Relaxed structures: Zr3Te2S

Biaxial strain was applied to Zr3Te2S in the (0001) plane. Positive strain is tensile. The atoms and the rest of the lattice relaxed, so that the only stress is the imposed one.

Zr3Te2S (R32), relaxed in PBE (GPAW):
{"group": "R32", "cell": {"a": 6.388, "c": 11.247}, "sites": [["S", "3a", 0, 0, 0], ["Te", "6c", 0, 0, 0.3415], ["Zr", "9e", 0, 0.6455, 0.5]]}

Zr3Te2S (R32), -0.8% biaxial strain in the (0001) plane, relaxed in PBE (GPAW):
{"group": "R32", "cell": {"a": 6.337, "c": 11.319}, "sites": [["S", "3a", 0, 0, 0], ["Te", "6c", 0, 0, 0.3415], ["Zr", "9e", 0, 0.6457, 0.5]]}

Zr3Te2S (R32), +0.8% biaxial strain in the (0001) plane, relaxed in PBE (GPAW):
{"group": "R32", "cell": {"a": 6.439, "c": 11.176}, "sites": [["S", "3a", 0, 0, 0], ["Te", "6c", 0, 0, 0.3415], ["Zr", "9e", 0, 0.6454, 0.5]]}

Zr3Te2S (R32), +1.6% biaxial strain in the (0001) plane, relaxed in PBE (GPAW):
{"group": "R32", "cell": {"a": 6.49, "c": 11.107}, "sites": [["S", "3a", 0, 0, 0], ["Te", "6c", 0, 0, 0.3413], ["Zr", "9e", 0, 0.6453, 0.5]]}

Zr3Te2S (R32), +1.6% biaxial strain in the (0001) plane, other dimensions held, relaxed in PBE (GPAW):
{"group": "R32", "cell": {"a": 6.49, "c": 11.247}, "sites": [["S", "3a", 0, 0, 0], ["Te", "6c", 0, 0, 0.3411], ["Zr", "9e", 0, 0.6458, 0.5]]}
